Relaxed structures from a DFT study of interstitial C in Dy2O3 (Ia-3)

They can include metastable forms and reference structures, such as a clean host or a free molecule. Learned potentials proposed many of the starting structures, and made any amorphous part.

A periodic cell (CDy64O96, charge -1, atomic moments summing to 0.7 μB), relaxed in r2SCAN:
161
Lattice="-10.5989 -10.5989 0 -10.5989 0 -10.5989 0 -10.5989 -10.5989" pbc="T T T"
O -12.081 -11.969 -20.156
O -14.817 -14.403 -19.816
O -17.25 -16.962 -19.673
Dy -12.912 -10.589 -18.571
Dy -13.576 -15.893 -18.518
Dy -15.919 -13.245 -18.244
Dy -10.596 -7.929 -18.234
O -17.275 -14.849 -17.402
O -14.551 -11.631 -17.433
O -9.223 -9.535 -17.418
O -16.936 -19.715 -17.257
O -14.864 -17.388 -17.253
O -11.654 -12.084 -17.289
O -19.696 -17.261 -16.959
O -14.434 -14.508 -16.959
O -12.097 -9.212 -16.978
Dy -13.256 -18.208 -15.886
Dy -15.9 -15.885 -15.899
Dy -10.614 -15.875 -15.862
Dy -18.549 -13.589 -15.914
Dy -13.283 -12.879 -15.92
Dy -10.604 -10.584 -15.921
Dy -5.304 -10.609 -15.874
Dy -7.951 -8.284 -15.906
O -17.405 -17.263 -14.858
O -12.223 -14.502 -14.861
O -9.126 -11.945 -14.863
O -14.402 -9.225 -14.869
O -14.411 -19.83 -14.848
O -11.678 -17.406 -14.52
O -16.952 -14.394 -14.529
O -14.886 -12.081 -14.536
O -12.033 -11.547 -14.473
O -9.562 -9.081 -14.54
O -11.633 -6.793 -14.538
O -14.549 -16.946 -14.397
O -19.822 -14.853 -14.413
O -6.68 -9.541 -14.406
C -9.324 -14.927 -14.201
Dy -15.909 -18.546 -13.589
Dy -10.73 -13.152 -13.549
Dy -18.208 -15.893 -13.252
Dy -12.93 -15.887 -13.252
Dy -13.606 -10.59 -13.25
Dy -8.321 -10.583 -13.254
Dy -12.886 -5.3 -13.251
Dy -2.984 -10.594 -13.248
O -8.98 -14.411 -12.966
Dy -10.568 -18.534 -12.917
Dy -5.274 -13.27 -12.881
Dy -15.899 -13.248 -12.911
Dy -10.601 -7.94 -12.907
O -11.958 -20.146 -12.106
O -9.148 -17.054 -12.056
O -14.559 -14.859 -12.085
O -6.68 -11.65 -12.14
O -17.267 -11.647 -12.083
O -11.98 -9.538 -12.093
O -9.23 -6.324 -12.093
O -11.737 -14.376 -11.968
O -20.147 -12.108 -11.972
O -9.621 -11.942 -11.963
O -14.845 -9.12 -11.96
O -4.251 -9.099 -11.978
O -6.35 -6.789 -11.97
O -11.621 -3.802 -11.966
O -12.056 -17.256 -11.652
O -17.406 -14.522 -11.645
O -14.408 -11.976 -11.649
O -3.791 -11.968 -11.637
O -9.109 -9.179 -11.643
O -12.094 -6.669 -11.638
O -6.632 -14.528 -11.532
Dy -10.524 -15.842 -10.706
Dy -7.991 -12.939 -10.714
Dy -7.932 -18.241 -10.568
Dy -13.266 -13.585 -10.582
Dy -18.548 -12.907 -10.59
Dy -15.893 -10.607 -10.587
Dy -10.6 -10.558 -10.574
Dy -5.315 -10.607 -10.616
Dy -13.246 -8.293 -10.586
Dy -2.634 -8.276 -10.619
Dy -7.952 -7.591 -10.595
Dy -15.836 -5.323 -10.558
Dy -10.594 -5.298 -10.586
Dy -5.31 -5.294 -10.593
Dy -13.229 -2.99 -10.593
O -9.092 -14.513 -9.568
O -6.796 -9.222 -9.571
O -3.802 -6.668 -9.571
O -12.107 -11.958 -9.543
O -17.38 -9.256 -9.521
O -14.358 -6.69 -9.499
O -9.095 -3.928 -9.54
O -6.375 -12.107 -9.275
O -9.549 -17.37 -9.242
O -14.864 -14.409 -9.212
O -16.937 -12.111 -9.213
O -11.666 -9.076 -9.199
O -1.04 -9.099 -9.246
O -9.557 -6.794 -9.219
O -11.952 -14.86 -9.131
O -9.229 -11.651 -9.124
O -14.525 -9.568 -9.095
O -3.929 -9.55 -9.13
O -6.672 -6.34 -9.09
O -11.957 -4.251 -9.089
O -9.223 -1.045 -9.098
Dy -10.596 -13.248 -8.312
Dy -15.884 -7.964 -8.267
Dy -5.295 -7.951 -8.301
Dy -10.591 -2.647 -8.278
Dy -8.29 -15.889 -7.972
Dy -7.616 -10.609 -7.981
Dy -2.974 -5.301 -7.968
Dy -18.201 -10.613 -7.934
Dy -12.907 -10.596 -7.933
Dy -8.293 -5.3 -7.924
Dy -10.606 -7.937 -7.587
Dy -5.299 -2.66 -7.586
O -14.529 -11.645 -6.785
O -9.23 -9.562 -6.806
O -11.983 -6.351 -6.778
O -1.363 -6.336 -6.801
O -6.669 -4.257 -6.774
O -9.555 -14.398 -6.684
O -11.638 -12.1 -6.673
O -6.353 -9.098 -6.689
O -4.237 -6.799 -6.686
O -9.538 -3.795 -6.653
O -6.807 -11.969 -6.367
O -9.112 -6.678 -6.352
O -12.095 -9.231 -6.323
O -3.783 -3.932 -6.35
O -6.798 -1.387 -6.321
Dy -10.591 -15.896 -5.311
Dy -13.242 -12.905 -5.298
Dy -10.589 -10.601 -5.303
Dy -5.313 -10.592 -5.324
Dy -7.945 -8.28 -5.301
Dy -2.639 -7.607 -5.314
Dy -5.288 -5.31 -5.298
Dy -7.952 -2.994 -5.261
O -9.096 -11.976 -4.256
O -6.716 -6.727 -4.271
O -1.486 -3.924 -4.258
O -9.541 -9.112 -3.931
O -6.307 -3.825 -3.901
O -4.238 -1.5 -3.918
O -11.962 -11.644 -3.8
O -6.666 -9.575 -3.808
O -3.902 -6.35 -3.802
Dy -10.591 -13.25 -2.995
Dy -5.272 -7.978 -3.003
Dy -8.282 -10.605 -2.648
Dy -7.458 -5.38 -2.557
O -3.877 -4.271 -1.483
O -6.263 -6.867 -1.312
O -9.083 -9.261 -1.033
Dy -10.593 -10.6 -0.011

A periodic cell (CDy64O96, charge +1, atomic moments summing to 0.7 μB), relaxed in r2SCAN:
161
Lattice="-10.5989 -10.5989 0 -10.5989 0 -10.5989 0 -10.5989 -10.5989" pbc="T T T"
O -12.084 -11.969 -20.175
O -14.843 -14.4 -19.855
O -17.233 -16.941 -19.768
Dy -12.924 -10.606 -18.595
Dy -13.589 -15.894 -18.548
Dy -15.878 -13.235 -18.235
Dy -10.562 -7.931 -18.235
O -17.233 -14.824 -17.418
O -14.528 -11.635 -17.399
O -9.23 -9.541 -17.356
O -16.954 -19.671 -17.265
O -14.853 -17.385 -17.274
O -11.668 -12.114 -17.29
O -19.509 -17.212 -17.206
O -14.393 -14.517 -16.959
O -12.119 -9.261 -17.006
Dy -21.027 -15.952 -15.969
Dy -10.657 -10.66 -15.98
Dy -7.956 -8.176 -15.964
Dy -13.253 -18.205 -15.898
Dy -15.887 -15.881 -15.905
Dy -10.599 -15.887 -15.891
Dy -18.516 -13.583 -15.907
Dy -13.272 -12.911 -15.897
Dy -15.91 -10.613 -15.896
Dy -5.325 -10.589 -15.893
C -10.271 -7.611 -14.98
O -14.434 -19.824 -14.857
O -17.375 -17.243 -14.864
O -12.094 -14.515 -14.858
O -14.413 -9.25 -14.866
O -9.104 -11.891 -14.85
O -9.94 -8.928 -14.555
O -11.647 -17.385 -14.537
O -16.934 -14.399 -14.524
O -14.856 -12.097 -14.519
O -11.559 -7.233 -14.516
O -14.528 -16.942 -14.405
O -19.793 -14.856 -14.42
O -9.221 -14.813 -14.399
O -11.978 -11.64 -14.417
O -6.779 -9.5 -14.42
Dy -15.912 -18.539 -13.601
Dy -10.61 -13.234 -13.587
Dy -12.913 -15.891 -13.258
Dy -2.988 -10.597 -13.265
Dy -18.211 -15.904 -13.245
Dy -13.585 -10.602 -13.239
Dy -8.272 -10.62 -13.204
Dy -12.914 -5.287 -13.218
Dy -10.599 -18.549 -12.93
Dy -15.899 -13.25 -12.899
Dy -5.292 -13.244 -12.916
Dy -10.599 -7.951 -12.559
O -11.971 -20.154 -12.114
O -9.222 -16.944 -12.139
O -14.528 -14.854 -12.088
O -17.269 -11.643 -12.088
O -6.682 -11.631 -12.129
O -11.656 -14.383 -11.985
O -20.15 -12.112 -11.977
O -9.549 -12.092 -11.96
O -11.989 -9.599 -11.995
O -14.857 -9.104 -11.967
O -4.26 -9.106 -11.987
O -6.337 -6.795 -11.964
O -9.207 -6.304 -11.993
O -11.641 -3.807 -11.966
O -12.099 -17.267 -11.669
O -6.775 -14.523 -11.651
O -3.808 -11.967 -11.654
O -17.396 -14.527 -11.637
O -14.401 -11.971 -11.636
O -9.077 -9.243 -11.605
O -12.115 -6.659 -11.599
Dy -7.944 -18.211 -10.64
Dy -15.887 -15.889 -10.595
Dy -10.599 -15.901 -10.634
Dy -13.253 -13.594 -10.596
Dy -18.541 -12.901 -10.597
Dy -7.944 -12.912 -10.601
Dy -15.908 -10.606 -10.594
Dy -5.293 -10.589 -10.607
Dy -2.643 -8.283 -10.622
Dy -15.873 -5.309 -10.627
Dy -13.241 -2.973 -10.601
Dy -10.614 -10.656 -10.535
Dy -13.287 -8.324 -10.545
Dy -7.907 -7.578 -10.55
Dy -10.583 -5.249 -10.541
O -9.131 -14.499 -9.616
O -17.399 -9.221 -9.555
O -3.793 -6.672 -9.552
O -12.102 -11.989 -9.52
O -6.785 -9.226 -9.55
O -14.398 -6.672 -9.549
O -9.091 -3.914 -9.527
O -9.551 -17.394 -9.306
O -14.847 -14.405 -9.212
O -16.943 -12.091 -9.213
O -6.34 -12.09 -9.249
O -11.637 -9.112 -9.199
O -1.038 -9.094 -9.246
O -9.557 -6.79 -9.205
O -11.965 -14.872 -9.109
O -9.22 -11.669 -9.077
O -14.536 -9.562 -9.078
O -3.929 -9.552 -9.126
O -6.663 -6.336 -9.084
O -11.971 -4.227 -9.087
O -9.226 -1.025 -9.1
Dy -10.603 -13.276 -8.28
Dy -5.294 -7.953 -8.296
Dy -15.909 -7.94 -8.29
Dy -10.588 -2.636 -8.293
Dy -8.202 -15.835 -8.068
Dy -18.209 -10.583 -7.945
Dy -12.915 -10.61 -7.912
Dy -7.602 -10.599 -7.946
Dy -8.283 -5.293 -7.918
Dy -2.969 -5.303 -7.948
Dy -10.595 -7.948 -7.585
Dy -5.294 -2.646 -7.597
O -14.529 -11.65 -6.76
O -9.22 -9.559 -6.79
O -1.339 -6.364 -6.761
O -11.972 -6.337 -6.792
O -6.668 -4.245 -6.772
O -9.513 -14.412 -6.685
O -11.647 -12.117 -6.658
O -6.337 -9.102 -6.67
O -4.261 -6.798 -6.687
O -9.547 -3.781 -6.661
O -6.787 -11.97 -6.362
O -12.095 -9.233 -6.326
O -9.097 -6.662 -6.325
O -3.794 -3.939 -6.346
O -6.8 -1.359 -6.346
Dy -2.707 -7.682 -5.385
Dy -13.233 -12.946 -5.289
Dy -10.595 -10.611 -5.294
Dy -7.944 -8.29 -5.295
Dy -5.284 -5.294 -5.297
Dy -7.946 -2.969 -5.293
O -9.096 -11.981 -4.263
O -6.766 -6.669 -4.263
O -1.448 -4.048 -4.266
O -9.552 -9.114 -3.936
O -6.333 -3.797 -3.93
O -4.257 -1.497 -3.932
O -11.969 -11.692 -3.797
O -6.67 -9.552 -3.799
O -3.841 -6.378 -3.832
Dy -10.576 -13.28 -3.003
Dy -5.285 -7.955 -3.004
Dy -8.289 -10.609 -2.656
Dy -7.602 -5.297 -2.665
O -3.895 -4.253 -1.543
O -6.325 -6.785 -1.404
O -9.1 -9.231 -1.067
Dy -10.592 -10.592 -0.021

A periodic cell (CDy64O96, charge +2), relaxed in r2SCAN:
161
Lattice="-10.5989 -10.5989 0 -10.5989 0 -10.5989 0 -10.5989 -10.5989" pbc="T T T"
Dy -10.607 -10.605 -21.19
O -12.093 -11.986 -20.156
O -14.847 -14.437 -19.825
O -17.264 -16.959 -19.729
Dy -12.9 -10.606 -18.555
Dy -13.572 -15.914 -18.546
Dy -15.892 -13.284 -18.211
Dy -10.597 -7.959 -18.206
O -17.262 -14.873 -17.395
O -14.519 -11.666 -17.402
O -9.225 -9.557 -17.398
O -16.942 -19.709 -17.27
O -14.813 -17.41 -17.271
O -11.635 -12.113 -17.273
O -19.706 -17.277 -16.943
O -14.382 -14.544 -16.95
O -12.102 -9.239 -16.944
Dy -13.242 -18.222 -15.882
Dy -15.888 -15.913 -15.891
Dy -18.547 -13.613 -15.899
Dy -13.25 -12.904 -15.911
Dy -15.84 -10.656 -15.91
Dy -10.578 -10.611 -15.906
Dy -5.318 -10.612 -15.89
Dy -7.948 -8.293 -15.898
Dy -10.705 -15.773 -15.829
O -14.392 -19.838 -14.853
O -17.387 -17.277 -14.853
O -12.134 -14.511 -14.831
O -9.096 -11.992 -14.85
O -14.398 -9.243 -14.842
O -11.614 -17.374 -14.53
O -16.94 -14.418 -14.524
O -14.842 -12.113 -14.525
O -9.552 -9.108 -14.526
O -11.68 -6.81 -14.525
O -14.511 -16.959 -14.398
O -19.832 -14.873 -14.401
O -11.982 -11.624 -14.42
O -6.67 -9.557 -14.399
O -9.324 -14.785 -14.268
Dy -15.897 -18.558 -13.59
Dy -10.634 -13.188 -13.534
Dy -8.284 -10.603 -13.255
Dy -18.207 -15.912 -13.245
Dy -12.921 -15.907 -13.214
Dy -13.571 -10.62 -13.248
Dy -2.996 -10.606 -13.241
Dy -12.921 -5.314 -13.248
Dy -10.607 -18.557 -12.899
Dy -15.897 -13.264 -12.909
Dy -5.289 -13.242 -12.897
Dy -10.599 -7.962 -12.912
O -11.972 -20.163 -12.098
O -9.238 -16.946 -12.08
O -14.528 -14.855 -12.097
O -6.672 -11.653 -12.089
O -17.268 -11.649 -12.103
O -11.971 -9.563 -12.082
O -9.232 -6.36 -12.068
O -11.66 -14.405 -11.953
O -20.16 -12.109 -11.976
O -14.852 -9.089 -11.976
O -4.253 -9.116 -11.971
O -6.348 -6.811 -11.97
O -11.647 -3.837 -11.971
O -9.554 -12.079 -11.948
O -12.098 -17.284 -11.643
O -17.392 -14.534 -11.64
O -6.799 -14.517 -11.604
O -14.402 -11.966 -11.647
O -3.801 -11.985 -11.639
O -9.106 -9.228 -11.635
O -12.1 -6.684 -11.64
Dy -7.957 -18.216 -10.602
Dy -15.884 -15.908 -10.614
Dy -10.612 -15.906 -10.584
Dy -13.249 -13.583 -10.596
Dy -18.541 -12.899 -10.614
Dy -7.955 -12.899 -10.583
Dy -15.905 -10.608 -10.595
Dy -10.591 -10.606 -10.6
Dy -5.289 -10.604 -10.605
Dy -13.248 -8.297 -10.599
Dy -2.648 -8.307 -10.599
Dy -7.94 -7.617 -10.597
Dy -15.879 -5.317 -10.597
Dy -10.615 -5.316 -10.601
Dy -13.247 -3.006 -10.598
O -9.105 -14.533 -9.557
O -17.391 -9.229 -9.561
O -6.788 -9.235 -9.553
O -14.395 -6.684 -9.556
O -3.799 -6.686 -9.554
O -9.098 -3.918 -9.593
O -12.095 -11.966 -9.548
O -9.548 -17.409 -9.229
O -14.84 -14.408 -9.24
O -16.941 -12.084 -9.245
O -6.335 -12.11 -9.223
O -11.647 -9.088 -9.22
O -1.044 -9.116 -9.227
O -11.968 -14.855 -9.1
O -9.228 -11.65 -9.094
O -14.526 -9.563 -9.114
O -3.924 -9.563 -9.098
O -9.51 -6.769 -9.12
O -6.658 -6.346 -9.118
O -11.963 -4.265 -9.102
O -9.223 -1.055 -9.108
Dy -10.598 -13.264 -8.287
Dy -15.897 -7.962 -8.284
Dy -5.289 -7.958 -8.297
Dy -10.606 -2.644 -8.298
Dy -8.226 -5.188 -8.07
Dy -8.288 -15.912 -7.953
Dy -7.579 -10.647 -7.992
Dy -2.975 -5.31 -7.982
Dy -18.211 -10.605 -7.941
Dy -12.927 -10.62 -7.949
Dy -10.659 -8.012 -7.662
Dy -5.27 -2.598 -7.655
O -6.581 -4.205 -6.905
O -14.518 -11.63 -6.78
O -9.243 -9.554 -6.823
O -11.876 -6.351 -6.782
O -1.384 -6.36 -6.799
O -9.555 -14.418 -6.673
O -11.654 -12.112 -6.672
O -6.311 -9.173 -6.683
O -4.279 -6.776 -6.665
O -9.557 -3.856 -6.693
O -12.099 -9.242 -6.355
O -3.761 -3.912 -6.366
O -6.791 -11.983 -6.335
O -6.802 -1.399 -6.344
O -8.737 -6.603 -6.074
Dy -5.181 -5.176 -5.359
Dy -13.244 -12.903 -5.287
Dy -10.654 -10.654 -5.287
Dy -7.947 -8.66 -5.302
Dy -2.652 -7.625 -5.314
C -7.951 -5.859 -5.286
Dy -0.008 -5.315 -5.306
Dy -7.95 -3.071 -5.294
O -7.135 -6.61 -4.543
O -9.105 -11.981 -4.265
O -1.514 -3.944 -4.248
O -9.584 -9.168 -3.918
O -6.336 -3.856 -3.901
O -4.261 -1.515 -3.924
O -11.975 -11.665 -3.796
O -6.654 -9.554 -3.778
O -4.014 -6.355 -3.811
Dy -10.603 -13.283 -2.987
Dy -5.238 -8.013 -2.937
Dy -8.316 -10.646 -2.607
Dy -7.673 -5.184 -2.531
O -6.387 -6.768 -1.481
O -3.932 -4.265 -1.496
O -9.108 -9.236 -1.046

A periodic cell (CDy32O48, charge +4), relaxed in HSE06:
81
Lattice="0 0 -10.5989 0 10.5989 0 10.5989 0 0" pbc="T T T"
O 3.837 1.39 -9.596
O 6.773 3.913 -9.573
O 1.45 6.747 -9.538
O 9.119 9.174 -9.458
O 9.542 1.48 -9.27
O 1.012 3.843 -9.259
O 9.162 6.225 -9.155
O 6.308 6.789 -9.234
O 4.212 9.099 -9.243
O 6.64 1.045 -9.104
O 3.895 4.27 -9.115
O 1.189 9.8 -8.678
Dy 10.501 7.661 -8.357
Dy 5.29 2.71 -8.321
Dy 3.298 0.035 -7.979
Dy 8.208 0.075 -8.014
Dy 7.533 5.28 -7.957
Dy 2.303 5.276 -7.947
Dy 10.465 2.792 -7.687
Dy 5.309 7.91 -7.602
C 0.688 10.249 -7.579
O 1.195 0.706 -7.045
O 10.365 9.601 -6.98
O 9.188 4.299 -6.805
O 3.874 6.373 -6.798
O 4.232 1.516 -6.668
O 6.293 3.802 -6.678
O 0.958 6.777 -6.662
O 6.828 9.485 -6.744
O 9.107 1.382 -6.367
O 1.462 3.798 -6.403
O 6.752 6.649 -6.335
O 3.87 9.249 -6.345
Dy 5.33 0.022 -5.267
Dy 7.897 3.017 -5.304
Dy 0 5.256 -5.257
Dy 5.251 5.305 -5.304
Dy 2.614 7.659 -5.303
Dy 2.739 2.385 -5.231
Dy 7.769 8.185 -5.148
Dy 10.432 0.205 -4.95
O 6.819 1.368 -4.253
O 9.107 6.652 -4.265
O 1.413 9.322 -4.251
O 3.783 3.931 -4.25
O 1.11 1.591 -3.929
O 9.529 3.762 -3.937
O 4.216 6.818 -3.944
O 6.284 9.085 -3.905
O 3.959 1.047 -3.792
O 6.641 4.273 -3.817
O 1.365 6.37 -3.814
O 9.143 9.5 -3.848
Dy 5.314 2.674 -2.967
Dy 10.594 7.922 -2.986
Dy 2.973 5.306 -2.665
Dy 8.262 5.289 -2.659
Dy 2.345 0.008 -2.623
Dy 7.548 -0.001 -2.635
Dy 0.002 2.7 -2.298
Dy 5.276 7.913 -2.31
O 9.222 1.023 -1.578
O 1.368 4.261 -1.52
O 6.65 6.337 -1.509
O 3.927 9.53 -1.505
O 6.351 1.502 -1.375
O 4.231 3.803 -1.383
O 9.526 6.813 -1.382
O 1.052 9.078 -1.291
O 9.092 3.921 -1.063
O 3.774 6.658 -1.051
O 1.454 1.341 -1.025
O 6.793 9.225 -1.042
Dy 5.307 0.009 -0.064
Dy 10.47 0.009 -0.133
Dy 10.583 5.287 -0.084
Dy 2.718 8.212 -0.077
Dy 7.922 2.344 -0.03
Dy 2.631 2.992 -0.018
Dy 5.288 5.28 -0.021
Dy 7.903 7.592 -0.016

A periodic cell (CDy32O48, charge +2), relaxed in HSE06:
81
Lattice="0 0 -10.5989 0 10.5989 0 10.5989 0 0" pbc="T T T"
Dy 0.016 5.351 -10.585
Dy 7.949 7.622 -10.587
Dy 2.675 8.283 -10.584
Dy 5.304 10.59 -10.588
Dy 7.891 2.282 -10.549
Dy 10.594 10.511 -10.541
O 3.803 1.368 -9.553
O 1.478 6.708 -9.589
O 6.805 3.926 -9.538
O 9.098 9.207 -9.517
O 1.042 3.797 -9.311
O 9.57 1.491 -9.23
O 3.961 4.259 -9.154
O 6.363 6.788 -9.233
O 4.262 9.107 -9.222
O 6.661 1.034 -9.085
O 9.242 6.338 -9.089
O 1.374 9.54 -9.06
Dy 5.288 2.654 -8.31
Dy 0.005 7.934 -8.277
Dy 2.408 5.37 -8.042
Dy 2.987 0.006 -7.946
Dy 7.635 5.303 -7.949
Dy 8.272 10.592 -7.941
Dy 0.04 2.67 -7.642
Dy 5.33 7.964 -7.619
O 3.969 6.379 -6.793
O 6.681 9.556 -6.755
O 1.382 1.072 -6.728
O 4.276 1.516 -6.671
O 6.316 3.807 -6.691
O 9.254 4.229 -6.729
O 1.103 6.832 -6.682
O 9.551 9.075 -6.656
O 1.666 3.995 -6.585
O 9.108 1.351 -6.357
O 6.825 6.667 -6.356
O 3.811 9.245 -6.358
Dy 2.726 2.427 -5.411
Dy 7.836 2.922 -5.406
Dy 0.141 5.342 -5.412
Dy 10.556 10.508 -5.383
Dy 5.326 5.341 -5.293
Dy 2.696 7.646 -5.297
Dy 7.942 8.251 -5.276
Dy 5.274 10.58 -5.28
C 0.219 3.029 -4.402
O 6.755 1.354 -4.264
O 3.846 3.965 -4.269
O 9.147 6.566 -4.269
O 1.515 9.319 -4.239
O 0.69 1.878 -3.99
O 9.659 3.343 -3.879
O 4.272 6.815 -3.924
O 6.348 9.092 -3.92
O 3.814 1.108 -3.826
O 6.766 4.215 -3.835
O 1.397 6.371 -3.828
O 9.238 9.538 -3.807
Dy 5.296 2.652 -2.997
Dy 0.011 7.938 -2.995
Dy 2.996 5.307 -2.657
Dy 8.259 5.342 -2.616
Dy 2.384 10.54 -2.581
Dy 7.603 10.589 -2.649
Dy 5.314 7.945 -2.307
Dy 10.559 2.599 -1.863
O 1.376 4.267 -1.489
O 6.697 6.344 -1.527
O 3.939 9.552 -1.51
O 9.19 0.963 -1.392
O 6.329 1.49 -1.373
O 4.274 3.817 -1.394
O 9.542 6.817 -1.378
O 1.067 9.07 -1.361
O 1.525 1.318 -1.032
O 9.055 3.945 -1.024
O 3.821 6.671 -1.039
O 6.797 9.224 -1.038
Dy 2.705 2.998 -0.002
Dy 5.332 5.296 -0.018

A periodic cell (CDy32O48, charge +1, net moment 1 μB), relaxed in HSE06:
81
Lattice="0 0 -10.5989 0 10.5989 0 10.5989 0 0" pbc="T T T"
Dy 7.919 2.291 -10.562
Dy 2.696 3.01 -10.583
Dy 0.006 5.346 -10.569
Dy 7.954 7.624 -10.597
Dy 2.663 8.297 -10.596
Dy -0.001 10.552 -10.55
O 1.475 6.718 -9.59
O 3.806 1.375 -9.545
O 6.814 3.932 -9.542
O 9.106 9.214 -9.538
O 1.043 3.808 -9.281
O 9.568 1.499 -9.218
O 6.362 6.799 -9.238
O 4.26 9.113 -9.232
O 6.657 1.039 -9.096
O 3.974 4.27 -9.148
O 9.233 6.356 -9.086
O 1.376 9.549 -9.065
Dy 5.293 2.658 -8.292
Dy 0.005 7.938 -8.269
Dy 2.406 5.381 -8.042
Dy 8.264 10.583 -7.955
Dy 2.989 0.016 -7.936
Dy 7.636 5.303 -7.941
Dy 0.037 2.668 -7.609
Dy 5.324 7.969 -7.621
O 9.257 4.243 -6.752
O 3.969 6.383 -6.793
O 6.669 9.558 -6.758
O 1.373 1.053 -6.747
O 4.252 1.53 -6.657
O 6.334 3.808 -6.686
O 1.089 6.804 -6.666
O 9.525 9.065 -6.666
O 1.7 3.999 -6.591
O 9.079 1.331 -6.382
O 6.813 6.669 -6.357
O 3.805 9.242 -6.357
Dy 7.884 2.92 -5.382
Dy 0.169 5.244 -5.353
Dy 10.55 10.524 -5.37
Dy 2.642 2.423 -5.35
Dy 5.325 5.323 -5.298
Dy 2.683 7.637 -5.296
Dy 7.94 8.243 -5.276
Dy 5.261 10.594 -5.282
C 0.319 2.979 -4.393
O 6.758 1.353 -4.264
O 3.846 3.958 -4.264
O 9.155 6.559 -4.269
O 1.504 9.296 -4.253
O 0.657 1.679 -3.965
O 9.643 3.357 -3.928
O 4.275 6.808 -3.925
O 6.342 9.1 -3.919
O 3.825 1.103 -3.81
O 6.751 4.22 -3.829
O 1.407 6.375 -3.813
O 9.226 9.516 -3.808
Dy 5.299 2.652 -3.002
Dy 0.01 7.931 -2.998
Dy 7.619 0.001 -2.652
Dy 2.994 5.301 -2.651
Dy 8.274 5.32 -2.632
Dy 2.336 10.568 -2.611
Dy 5.305 7.954 -2.308
Dy 0.001 2.649 -1.97
O 6.703 6.347 -1.539
O 3.919 9.57 -1.524
O 9.211 0.998 -1.412
O 6.34 1.497 -1.377
O 4.278 3.812 -1.387
O 1.395 4.299 -1.434
O 9.544 6.809 -1.38
O 1.053 9.09 -1.367
O 1.531 1.347 -1.027
O 9.073 3.948 -1.027
O 3.823 6.677 -1.036
O 6.795 9.234 -1.043
Dy 5.297 0.007 -0.001
Dy 5.341 5.299 -0.022

A periodic cell (CDy32O48, net moment 2 μB), relaxed in HSE06:
81
Lattice="0 0 -10.5989 0 10.5989 0 10.5989 0 0" pbc="T T T"
Dy 7.927 2.33 -10.597
Dy 2.613 2.99 -10.586
Dy 10.53 5.233 -10.586
Dy 7.922 7.606 -10.594
Dy 5.182 5.365 -10.546
O 3.791 1.377 -9.581
O 6.755 3.957 -9.568
C 1.686 6.568 -9.649
O 9.083 9.222 -9.547
O 9.521 1.491 -9.224
O 1.01 3.757 -9.181
O 2.871 6.849 -9.168
O 6.319 6.809 -9.22
O 4.324 9.221 -9.249
O 6.673 1.066 -9.109
O 3.902 4.177 -9.056
O 9.22 6.349 -9.084
O 1.368 9.537 -9.131
Dy 5.294 2.642 -8.284
Dy 10.568 7.961 -8.279
Dy 2.976 0.012 -7.97
Dy 8.246 10.581 -7.956
Dy 7.572 5.3 -7.946
Dy 2.343 5.108 -7.763
Dy 10.542 2.617 -7.583
Dy 5.201 7.916 -7.631
O 1.338 1.02 -6.798
O 9.18 4.241 -6.794
O 6.618 9.529 -6.827
O 4.226 1.493 -6.679
O 6.318 3.801 -6.659
O 3.911 6.266 -6.688
O 1.025 6.74 -6.698
O 9.529 9.077 -6.682
O 6.758 6.67 -6.353
O 3.747 9.21 -6.364
O 9.047 1.342 -6.337
O 1.401 3.853 -6.227
Dy 2.631 2.276 -5.281
Dy 7.908 2.977 -5.293
Dy 5.297 5.304 -5.255
Dy 10.527 5.3 -5.29
Dy 2.614 7.585 -5.298
Dy 7.904 8.282 -5.319
Dy 5.269 10.583 -5.317
Dy 10.566 10.576 -5.307
O 6.746 1.366 -4.266
O 1.46 9.217 -4.269
O 3.763 3.929 -4.244
O 9.039 6.668 -4.238
O 6.332 9.107 -3.955
O 1.003 1.479 -3.937
O 9.507 3.796 -3.92
O 4.231 6.809 -3.926
O 3.904 1.044 -3.813
O 6.647 4.23 -3.771
O 1.319 6.344 -3.808
O 9.2 9.544 -3.811
Dy 5.257 2.659 -2.975
Dy 10.562 7.943 -2.975
Dy 2.267 0.022 -2.691
Dy 7.596 0.01 -2.671
Dy 2.942 5.323 -2.64
Dy 8.241 5.294 -2.63
Dy 10.573 2.64 -2.323
Dy 5.31 7.953 -2.337
O 3.97 9.64 -1.566
O 9.205 1.046 -1.5
O 1.322 4.235 -1.5
O 6.63 6.339 -1.47
O 6.356 1.537 -1.388
O 4.208 3.839 -1.353
O 9.527 6.774 -1.353
O 1.016 9.15 -1.414
O 9.079 3.918 -1.051
O 3.788 6.758 -1.134
O 6.809 9.239 -1.062
O 1.476 1.366 -1.049
Dy 2.738 8.49 -0.12
Dy 10.564 0.003 -0.003
Dy 5.332 0.053 -0.014
